Crystal record: Ta3V2CN4 (P-6m2)

The starting structure is that of TaN (P-6m2), with 2/5 of the Ta replaced by V and 1/5 of the N replaced by C in one ordered arrangement.

Method
We optimised the atoms and lattice with plane-wave r2SCAN in our DFT code, keeping the symmetry. For comparison we relaxed it with PBEsol (our DFT code).

Computing times, on virtual CPUs of a shared AMD EPYC server
Method | k-points | One run
r2SCAN (our DFT code) | 12×12×2 | 46 s on 1 CPU
PBEsol (our DFT code) | 12×12×2 | 33 s on 1 CPU
r2SCAN-L (VASP) | 12×12×2 | not given
SCAN (VASP) | 12×12×2 | not given
HSE06 (our DFT code) | 11×11×2 | 33 s on 4 CPUs
PBEsol+DMFT (w2dynamics) | 18×18×4 | not given
One run is the wall time to compute the 10-atom cell from scratch, at fixed geometry with those k-points, plus any analysis of its bands, orbitals and charges, which differs between methods. DMFT's k-points and times are for primitive cells, which can have fewer atoms, and one run covers its bands and all the iterations of its loop.

The formation energy's elemental references include diamond-cubic C. The resistivity is only the part that phonons cause in a perfect, ordered crystal, by the Boltzmann equation with harmonic phonons and no thermal expansion. In tests, half of 74 compounds measured 1.1 to 2 times r2SCAN's value, or 1.2 to 2.1 times PBEsol's, in part from their defects. A quarter measured more, carbides often several times as much, and a few about a third less than was computed. Spin-orbit coupling is left out, and can matter with Ta: in tests with Ta, W, Re, Ir and Pt, leaving it out put the resistivity 4 to 36% low. The mean over directions is the inverse of the mean conductivity, and is near a polycrystal's value.

Properties
Property | r2SCAN | PBEsol
Formation energy (eV/atom) | −1.095 | −1.090
Volume per atom (Å³) | 10.07 | 9.92
Resistivity from phonons at 300 K (mean over directions), in μΩ cm | 39.6 | 32.0
Bulk modulus (GPa) | n/a | 341

It has no band gap in r2SCAN, and the states at the Fermi level are mainly V d and Ta d. It has none in HSE06 either. Dynamical mean-field theory (PBEsol+DMFT in w2dynamics; U = 5.8 eV and J = 0.64 eV on V d; a static U of 6 eV on N p) describes the paramagnet at 600 K. Such results depend on U and J, and some true Mott insulators stay metals. The paramagnet is a Fermi liquid. It has a mass enhancement of 1.2 and no large unscreened d moment.

Stability
At 0 K, r2SCAN finds no imaginary vibration in a supercell of 500 atoms.

Structure
data_Ta3V2CN4
_symmetry_space_group_name_H-M 'P-6m2'
_symmetry_Int_Tables_number 187
_cell_length_a 2.892
_cell_length_b 2.892
_cell_length_c 13.91
_cell_angle_alpha 90
_cell_angle_beta 90
_cell_angle_gamma 120
loop_
_atom_site_label
_atom_site_fract_x
_atom_site_fract_y
_atom_site_fract_z
C1 0.6667 0.3333 0
N1 0.6667 0.3333 0.1904
N2 0.6667 0.3333 0.3962
V1 0 0 0.0924
Ta1 0 0 0.2912
Ta2 0 0 0.5